Relaxed structures: AgInO2

In AgInO2, every Ag atom was replaced by Na or Cu. Each began in the structure of AgInO2, and the atoms and the lattice relaxed within its symmetry.

NaInO2 (R-3m), held on the lattice of AgInO2, relaxed in PBEsol (Quantum ESPRESSO):
{"group": "R-3m", "cell": {"a": 3.275, "c": 18.831}, "sites": [["In", "3b", 0, 0, 0.5], ["Na", "3a", 0, 0, 0], ["O", "6c", 0, 0, 0.1094]]}
